Relaxed structures: Cd2Hg2SeTe3

In Cd2Hg2SeTe3, every Hg atom was replaced by Mg, Zn or Pb. Each began in the structure of Cd2Hg2SeTe3, and the atoms and the lattice relaxed within its symmetry.

Cd2Hg2SeTe3 (R3m), relaxed in PBEsol (our DFT code):
{"group": "R3m", "cell": {"a": 4.534, "c": 44.284}, "sites": [["Cd", "3a", 0, 0, 0.0034], ["Cd", "3a", 0, 0, 0.2514], ["Hg", "3a", 0, 0, 0.4991], ["Hg", "3a", 0, 0, 0.7463], ["Se", "3a", 0, 0, 0.0628], ["Te", "3a", 0, 0, 0.3146], ["Te", "3a", 0, 0, 0.5625], ["Te", "3a", 0, 0, 0.81]]}

Cd2Hg2SeTe3 (R3m), relaxed in PBEsol0+SOC (our DFT code):
{"group": "R3m", "cell": {"a": 4.505, "c": 43.966}, "sites": [["Cd", "3a", 0, 0, 0.749], ["Cd", "3a", 0, 0, 0.9964], ["Hg", "3a", 0, 0, 0.2532], ["Hg", "3a", 0, 0, 0.5012], ["Se", "3a", 0, 0, 0.9368], ["Te", "3a", 0, 0, 0.1898], ["Te", "3a", 0, 0, 0.4381], ["Te", "3a", 0, 0, 0.6855]]}

Cd2Hg2SeTe3 (R3m), relaxed in HSE06 (our DFT code):
{"group": "R3m", "cell": {"a": 4.579, "c": 44.666}, "sites": [["Cd", "3a", 0, 0, 0.7489], ["Cd", "3a", 0, 0, 0.9967], ["Hg", "3a", 0, 0, 0.2531], ["Hg", "3a", 0, 0, 0.501], ["Se", "3a", 0, 0, 0.9372], ["Te", "3a", 0, 0, 0.1897], ["Te", "3a", 0, 0, 0.4378], ["Te", "3a", 0, 0, 0.6856]]}

Cd2Hg2SeTe3 (R3m), relaxed in LDA (CP2K):
{"group": "R3m", "cell": {"a": 4.505, "c": 44.01}, "sites": [["Cd", "3a", 0, 0, 0.7485], ["Cd", "3a", 0, 0, 0.9965], ["Hg", "3a", 0, 0, 0.2541], ["Hg", "3a", 0, 0, 0.5009], ["Se", "3a", 0, 0, 0.9371], ["Te", "3a", 0, 0, 0.1902], ["Te", "3a", 0, 0, 0.4375], ["Te", "3a", 0, 0, 0.6853]]}

Cd2Mg2SeTe3 (R3m), relaxed in r2SCAN (our DFT code):
{"group": "R3m", "cell": {"a": 4.517, "c": 44.352}, "sites": [["Cd", "3a", 0, 0, 0.749], ["Cd", "3a", 0, 0, 0.9951], ["Mg", "3a", 0, 0, 0.2538], ["Mg", "3a", 0, 0, 0.5023], ["Se", "3a", 0, 0, 0.935], ["Te", "3a", 0, 0, 0.1906], ["Te", "3a", 0, 0, 0.4391], ["Te", "3a", 0, 0, 0.6852]]}

Cd2Mg2SeTe3 (R3m), relaxed in PBEsol (our DFT code):
{"group": "R3m", "cell": {"a": 4.49, "c": 43.961}, "sites": [["Cd", "3a", 0, 0, 0.0047], ["Cd", "3a", 0, 0, 0.2512], ["Mg", "3a", 0, 0, 0.4979], ["Mg", "3a", 0, 0, 0.7457], ["Se", "3a", 0, 0, 0.0648], ["Te", "3a", 0, 0, 0.3149], ["Te", "3a", 0, 0, 0.5614], ["Te", "3a", 0, 0, 0.8093]]}

Cd2Mg2SeTe3 (R3m), relaxed in PBEsol0+SOC (our DFT code):
{"group": "R3m", "cell": {"a": 4.474, "c": 43.851}, "sites": [["Cd", "3a", 0, 0, 0.0047], ["Cd", "3a", 0, 0, 0.2512], ["Mg", "3a", 0, 0, 0.498], ["Mg", "3a", 0, 0, 0.7459], ["Se", "3a", 0, 0, 0.0647], ["Te", "3a", 0, 0, 0.3149], ["Te", "3a", 0, 0, 0.5614], ["Te", "3a", 0, 0, 0.8094]]}

Cd2Mg2SeTe3 (R3m), relaxed in HSE06 (our DFT code):
{"group": "R3m", "cell": {"a": 4.521, "c": 44.356}, "sites": [["Cd", "3a", 0, 0, 0.0048], ["Cd", "3a", 0, 0, 0.2509], ["Mg", "3a", 0, 0, 0.4978], ["Mg", "3a", 0, 0, 0.7463], ["Se", "3a", 0, 0, 0.0649], ["Te", "3a", 0, 0, 0.3148], ["Te", "3a", 0, 0, 0.5609], ["Te", "3a", 0, 0, 0.8095]]}

Cd2Zn2SeTe3 (R3m), relaxed in r2SCAN (our DFT code):
{"group": "R3m", "cell": {"a": 4.393, "c": 43.519}, "sites": [["Cd", "3a", 0, 0, 0.0069], ["Cd", "3a", 0, 0, 0.2495], ["Se", "3a", 0, 0, 0.0677], ["Te", "3a", 0, 0, 0.3139], ["Te", "3a", 0, 0, 0.5566], ["Te", "3a", 0, 0, 0.81], ["Zn", "3a", 0, 0, 0.496], ["Zn", "3a", 0, 0, 0.7493]]}

Cd2Zn2SeTe3 (R3m), relaxed in PBEsol (our DFT code):
{"group": "R3m", "cell": {"a": 4.357, "c": 43.103}, "sites": [["Cd", "3a", 0, 0, 0.0069], ["Cd", "3a", 0, 0, 0.2496], ["Se", "3a", 0, 0, 0.0677], ["Te", "3a", 0, 0, 0.314], ["Te", "3a", 0, 0, 0.5568], ["Te", "3a", 0, 0, 0.8101], ["Zn", "3a", 0, 0, 0.496], ["Zn", "3a", 0, 0, 0.749]]}

Cd2Zn2SeTe3 (R3m), relaxed in PBEsol0+SOC (our DFT code):
{"group": "R3m", "cell": {"a": 4.348, "c": 43.046}, "sites": [["Cd", "3a", 0, 0, 0.7504], ["Cd", "3a", 0, 0, 0.9933], ["Se", "3a", 0, 0, 0.9325], ["Te", "3a", 0, 0, 0.19], ["Te", "3a", 0, 0, 0.443], ["Te", "3a", 0, 0, 0.686], ["Zn", "3a", 0, 0, 0.251], ["Zn", "3a", 0, 0, 0.5038]]}

Cd2Zn2SeTe3 (R3m), relaxed in HSE06 (our DFT code):
{"group": "R3m", "cell": {"a": 4.41, "c": 43.604}, "sites": [["Cd", "3a", 0, 0, 0.0066], ["Cd", "3a", 0, 0, 0.2495], ["Se", "3a", 0, 0, 0.0674], ["Te", "3a", 0, 0, 0.314], ["Te", "3a", 0, 0, 0.5571], ["Te", "3a", 0, 0, 0.8101], ["Zn", "3a", 0, 0, 0.4962], ["Zn", "3a", 0, 0, 0.7492]]}

Cd2Pb2SeTe3 (R3m), unstable to distortion according to a learned potential, relaxed in PBEsol (our DFT code):
{"group": "R3m", "cell": {"a": 4.583, "c": 49.895}, "sites": [["Cd", "3a", 0, 0, 0.0014], ["Cd", "3a", 0, 0, 0.7428], ["Pb", "3a", 0, 0, 0.2572], ["Pb", "3a", 0, 0, 0.4945], ["Se", "3a", 0, 0, 0.9476], ["Te", "3a", 0, 0, 0.1924], ["Te", "3a", 0, 0, 0.4283], ["Te", "3a", 0, 0, 0.6857]]}

Cd2Pb2SeTe3 (R3m), unstable to distortion according to a learned potential, relaxed in PBEsol0+SOC (our DFT code):
{"group": "R3m", "cell": {"a": 4.562, "c": 50.027}, "sites": [["Cd", "3a", 0, 0, 0.2574], ["Cd", "3a", 0, 0, 0.9984], ["Pb", "3a", 0, 0, 0.5054], ["Pb", "3a", 0, 0, 0.7424], ["Se", "3a", 0, 0, 0.0522], ["Te", "3a", 0, 0, 0.3144], ["Te", "3a", 0, 0, 0.5721], ["Te", "3a", 0, 0, 0.8077]]}

Cd2Pb2SeTe3 (R3m), unstable to distortion according to a learned potential, relaxed in HSE06 (our DFT code):
{"group": "R3m", "cell": {"a": 4.644, "c": 50.417}, "sites": [["Cd", "3a", 0, 0, 0.2571], ["Cd", "3a", 0, 0, 0.9985], ["Pb", "3a", 0, 0, 0.5051], ["Pb", "3a", 0, 0, 0.7423], ["Se", "3a", 0, 0, 0.0526], ["Te", "3a", 0, 0, 0.3145], ["Te", "3a", 0, 0, 0.5719], ["Te", "3a", 0, 0, 0.8078]]}

Cd2Pb2SeTe3 (R3m), unstable to distortion according to a learned potential, relaxed in LDA (CP2K):
{"group": "R3m", "cell": {"a": 4.523, "c": 49.557}, "sites": [["Cd", "3a", 0, 0, 0.0009], ["Cd", "3a", 0, 0, 0.7428], ["Pb", "3a", 0, 0, 0.2571], ["Pb", "3a", 0, 0, 0.4948], ["Se", "3a", 0, 0, 0.9471], ["Te", "3a", 0, 0, 0.1926], ["Te", "3a", 0, 0, 0.429], ["Te", "3a", 0, 0, 0.6858]]}

Cd2Pb2SeTe3 (R3m), held on the lattice of Cd2Hg2SeTe3, relaxed in r2SCAN (our DFT code):
{"group": "R3m", "cell": {"a": 4.58, "c": 44.681}, "sites": [["Cd", "3a", 0, 0, 0.2554], ["Cd", "3a", 0, 0, 0.9975], ["Pb", "3a", 0, 0, 0.5049], ["Pb", "3a", 0, 0, 0.7403], ["Se", "3a", 0, 0, 0.0552], ["Te", "3a", 0, 0, 0.3166], ["Te", "3a", 0, 0, 0.5733], ["Te", "3a", 0, 0, 0.8068]]}

Cd2Pb2SeTe3 (R3m), held on the lattice of Cd2Hg2SeTe3, relaxed in PBEsol (our DFT code):
{"group": "R3m", "cell": {"a": 4.534, "c": 44.284}, "sites": [["Cd", "3a", 0, 0, 0.2553], ["Cd", "3a", 0, 0, 0.9973], ["Pb", "3a", 0, 0, 0.5052], ["Pb", "3a", 0, 0, 0.7405], ["Se", "3a", 0, 0, 0.055], ["Te", "3a", 0, 0, 0.3164], ["Te", "3a", 0, 0, 0.5734], ["Te", "3a", 0, 0, 0.8069]]}

Cd2Pb2SeTe3 (R3m), held on the lattice of Cd2Hg2SeTe3, relaxed in PBEsol0+SOC (our DFT code):
{"group": "R3m", "cell": {"a": 4.505, "c": 43.964}, "sites": [["Cd", "3a", 0, 0, 0.2553], ["Cd", "3a", 0, 0, 0.9974], ["Pb", "3a", 0, 0, 0.505], ["Pb", "3a", 0, 0, 0.7402], ["Se", "3a", 0, 0, 0.0553], ["Te", "3a", 0, 0, 0.3166], ["Te", "3a", 0, 0, 0.5735], ["Te", "3a", 0, 0, 0.8066]]}

Cd2Pb2SeTe3 (R3m), held on the lattice of Cd2Hg2SeTe3, relaxed in HSE06 (our DFT code):
{"group": "R3m", "cell": {"a": 4.579, "c": 44.667}, "sites": [["Cd", "3a", 0, 0, 0.0024], ["Cd", "3a", 0, 0, 0.7447], ["Pb", "3a", 0, 0, 0.2595], ["Pb", "3a", 0, 0, 0.4953], ["Se", "3a", 0, 0, 0.9447], ["Te", "3a", 0, 0, 0.193], ["Te", "3a", 0, 0, 0.4268], ["Te", "3a", 0, 0, 0.6836]]}
